Orthorhombic V6Mo3W from first principles

This crystal was modelled from Ta3W2 (I4/mmm) by replacing Ta by V, then replacing 75% of the W by Mo in an ordered pattern.

How was it computed?
The DFT code relaxed the cell in r2SCAN, with the DFT code's soft PAW datasets, plane waves to 500 eV, Gaussian smearing of 0.1 eV. A copy was also relaxed with the hybrid HSEsol and PBEsol.

Computing times, on virtual CPUs of a shared AMD EPYC server
Method | k-points | One run
r2SCAN | 7×7×7 | 1.8 min on 1 CPU
PBEsol | 7×7×7 | 68 s on 1 CPU
HSEsol | 7×7×7 | 1.7 min on 8 CPUs
One run is the wall time to compute the 10-atom cell from scratch, at fixed geometry with those k-points, plus any analysis of its bands, orbitals and charges, which differs between methods.

HSEsol tends to make a metal's bands too wide and its moments too large, so a GGA is often nearer to measurement. HSEsol is HSE06's screened hybrid on PBEsol in place of PBE. The density of states is a broadened average over interpolated bands, and can be 20% or more from the value at the Fermi level itself.

Where are the atoms?
{"space_group": "Amm2 (No. 38)", "abc_angstrom": [4.31, 4.328, 15.134], "angles": [90, 90, 90], "sites": [["V", "2a", 0, 0, 0.9996], ["V", "2b", 0.5, 0, 0.4998], ["V", "2a", 0, 0, 0.2003], ["V", "2b", 0.5, 0, 0.7001], ["V", "2b", 0.5, 0, 0.3006], ["V", "2a", 0, 0, 0.7995], ["Mo", "2a", 0, 0, 0.3989], ["Mo", "2b", 0.5, 0, 0.898], ["Mo", "2b", 0.5, 0, 0.1017], ["W", "2a", 0, 0, 0.6015]]}

What does the calculation predict?
Property | Method and value
Formation energy (eV/atom) | r2SCAN gives −0.099, PBEsol gives −0.099
Volume per atom (Å³) | r2SCAN gives 14.12, HSEsol gives 13.61, PBEsol gives 13.83
Bulk modulus (GPa) | PBEsol gives 234
Density of states within 0.4 eV of E_F (states/eV per atom) | r2SCAN gives 1.03, HSEsol gives 0.79, PBEsol gives 1.03

It has no band gap in r2SCAN, and the states at the Fermi level are mainly V d and Mo d. It has none in HSEsol either.

What is known of its stability?
At 0 K, r2SCAN finds no imaginary vibration at the zone centre.